Relaxed structures: BaSrHfTiO6

A uniaxial stress strained BaSrHfTiO6 along [001]. Positive strain is tensile. Indices refer to the conventional cell of the ordered crystal (Cm). On the cubic axes of the simpler crystal in which Hf and Ti, and Sr and Ba, aren't told apart, [001] is of the type <110>. The atoms and the rest of the lattice relaxed, so that the only stress is the imposed one.

BaSrHfTiO6 (Cm), relaxed in r2SCAN (VASP):
{"group": "Cm", "cell": {"a": 9.905, "b": 5.719, "c": 5.719, "beta": 125.26}, "sites": [["Ba", "2a", 0, 0.5, 0.504], ["Hf", "2a", 0.25, 0.5, 0.254], ["O", "2a", 0.0058, 0, 0.5178], ["O", "2a", 0.4942, 0, 0.9939], ["O", "4b", 0.2469, 0.2433, 0.5058], ["O", "4b", 0.2531, 0.2452, 0.0004], ["Sr", "2a", 0.5, 0.5, 0.004], ["Ti", "2a", 0.25, 0, 0.754]]}

BaSrHfTiO6 (Cm), -2% uniaxial strain along [001], relaxed in r2SCAN (VASP):
{"group": "Cm", "cell": {"a": 9.87, "b": 5.752, "c": 5.605, "beta": 124.6}, "sites": [["Ba", "2a", 0.4996, 0, 0.5036], ["Hf", "2a", 0.2505, 0.5, 0.2546], ["O", "2a", 0.0049, 0, 0.514], ["O", "2a", 0.4942, 0, 0.9956], ["O", "4b", 0.2473, 0.2426, 0.5059], ["O", "4b", 0.2513, 0.244, 0.9992], ["Sr", "2a", 0.0031, 0, 0.0076], ["Ti", "2a", 0.2505, 0, 0.7546]]}

BaSrHfTiO6 (Cm), -2% uniaxial strain along [001], relaxed in PBE (VASP):
{"group": "Cm", "cell": {"a": 9.944, "b": 5.793, "c": 5.643, "beta": 124.58}, "sites": [["Ba", "2a", 0.0001, 0.5, 0.4963], ["Hf", "2a", 0.2513, 0.5, 0.2471], ["O", "2a", 0.0042, 0, 0.4913], ["O", "2a", 0.4937, 0, 0.9944], ["O", "4b", 0.2449, 0.2417, 0.9869], ["O", "4b", 0.252, 0.244, 0.5045], ["Sr", "2a", 0.0053, 0, 0.0005], ["Ti", "2a", 0.2516, 0, 0.7475]]}

BaSrHfTiO6 (Cm), -1% uniaxial strain along [001], relaxed in r2SCAN (VASP):
{"group": "Cm", "cell": {"a": 9.887, "b": 5.735, "c": 5.662, "beta": 124.94}, "sites": [["Ba", "2a", 0.4998, 0, 0.4959], ["Hf", "2a", 0.2502, 0.5, 0.2462], ["O", "2a", 0.0053, 0, 0.495], ["O", "2a", 0.4942, 0, 0.9936], ["O", "4b", 0.2472, 0.243, 0.9884], ["O", "4b", 0.2521, 0.2446, 0.5045], ["Sr", "2a", 0.0015, 0, 0.9972], ["Ti", "2a", 0.2502, 0, 0.7461]]}

BaSrHfTiO6 (Cm), -1% uniaxial strain along [001], relaxed in PBE (VASP):
{"group": "Cm", "cell": {"a": 9.957, "b": 5.776, "c": 5.701, "beta": 124.93}, "sites": [["Ba", "2a", 0.4999, 0, 0.496], ["Hf", "2a", 0.2504, 0.5, 0.2464], ["O", "2a", 0.0052, 0, 0.4955], ["O", "2a", 0.494, 0, 0.9931], ["O", "4b", 0.2472, 0.2429, 0.9883], ["O", "4b", 0.2516, 0.2443, 0.504], ["Sr", "2a", 0.0023, 0, 0.998], ["Ti", "2a", 0.2505, 0, 0.7464]]}

BaSrHfTiO6 (Cm), +1% uniaxial strain along [001], relaxed in r2SCAN (VASP):
{"group": "Cm", "cell": {"a": 9.921, "b": 5.703, "c": 5.777, "beta": 125.6}, "sites": [["Ba", "2a", 0.0002, 0.5, 0.5045], ["Hf", "2a", 0.2499, 0.5, 0.2538], ["O", "2a", 0.0061, 0, 0.528], ["O", "2a", 0.4941, 0, 0.988], ["O", "4b", 0.2433, 0.2428, 0.5014], ["O", "4b", 0.2572, 0.2466, 0.0034], ["Sr", "2a", 0.4987, 0.5, 0.0024], ["Ti", "2a", 0.2499, 0, 0.7539]]}

BaSrHfTiO6 (Cm), +1% uniaxial strain along [001], relaxed in PBE (VASP):
{"group": "Cm", "cell": {"a": 9.985, "b": 5.742, "c": 5.816, "beta": 125.62}, "sites": [["Ba", "2a", 0.4997, 0, 0.5042], ["Hf", "2a", 0.25, 0, 0.7542], ["O", "2a", 0.006, 0.5, 0.9916], ["O", "2a", 0.4938, 0.5, 0.528], ["O", "4b", 0.2375, 0.2522, 0.4822], ["O", "4b", 0.2621, 0.2585, 0.0188], ["Sr", "2a", 0.0014, 0, 0.006], ["Ti", "2a", 0.25, 0.5, 0.2543]]}

BaSrHfTiO6 (Cm), +2% uniaxial strain along [001], relaxed in r2SCAN (VASP):
{"group": "Cm", "cell": {"a": 9.939, "b": 5.688, "c": 5.834, "beta": 125.92}, "sites": [["Ba", "2a", 0.0005, 0.5, 0.505], ["Hf", "2a", 0.2499, 0.5, 0.2537], ["O", "2a", 0.0065, 0, 0.5318], ["O", "2a", 0.4941, 0, 0.9859], ["O", "4b", 0.2424, 0.2431, 0.5005], ["O", "4b", 0.2586, 0.2472, 0.0046], ["Sr", "2a", 0.4974, 0.5, 0.9998], ["Ti", "2a", 0.2498, 0, 0.7537]]}

BaSrHfTiO6 (Cm), +2% uniaxial strain along [001], relaxed in PBE (VASP):
{"group": "Cm", "cell": {"a": 10.004, "b": 5.728, "c": 5.874, "beta": 125.95}, "sites": [["Ba", "2a", 0.0006, 0.5, 0.5059], ["Hf", "2a", 0.2499, 0.5, 0.2545], ["O", "2a", 0.0066, 0, 0.5412], ["O", "2a", 0.4939, 0, 0.9782], ["O", "4b", 0.2379, 0.2421, 0.4945], ["O", "4b", 0.263, 0.2482, 0.0074], ["Sr", "2a", 0.4973, 0.5, 0.0019], ["Ti", "2a", 0.2499, 0, 0.7547]]}

BaSrHfTiO6 (Cm), +2% uniaxial strain along [001], other dimensions held, relaxed in r2SCAN (VASP):
{"group": "Cm", "cell": {"a": 9.972, "b": 5.719, "c": 5.834, "beta": 125.8}, "sites": [["Ba", "2a", 0.0003, 0.5, 0.5047], ["Hf", "2a", 0.2498, 0.5, 0.2537], ["O", "2a", 0.0063, 0, 0.5269], ["O", "2a", 0.4942, 0, 0.9886], ["O", "4b", 0.244, 0.2434, 0.5023], ["O", "4b", 0.2569, 0.2467, 0.0033], ["Sr", "2a", 0.4977, 0.5, 0.0013], ["Ti", "2a", 0.2497, 0, 0.7537]]}

BaSrHfTiO6 (Cm), +2% uniaxial strain along [001], other dimensions held, relaxed in PBE (VASP):
{"group": "Cm", "cell": {"a": 10.04, "b": 5.758, "c": 5.874, "beta": 125.8}, "sites": [["Ba", "2a", 0.4998, 0, 0.5044], ["Hf", "2a", 0.2504, 0, 0.7544], ["O", "2a", 0.0057, 0.5, 0.9934], ["O", "2a", 0.4933, 0.5, 0.5239], ["O", "4b", 0.2386, 0.2523, 0.4838], ["O", "4b", 0.26, 0.2574, 0.0175], ["Sr", "2a", 0.0032, 0, 0.0068], ["Ti", "2a", 0.2505, 0.5, 0.2546]]}
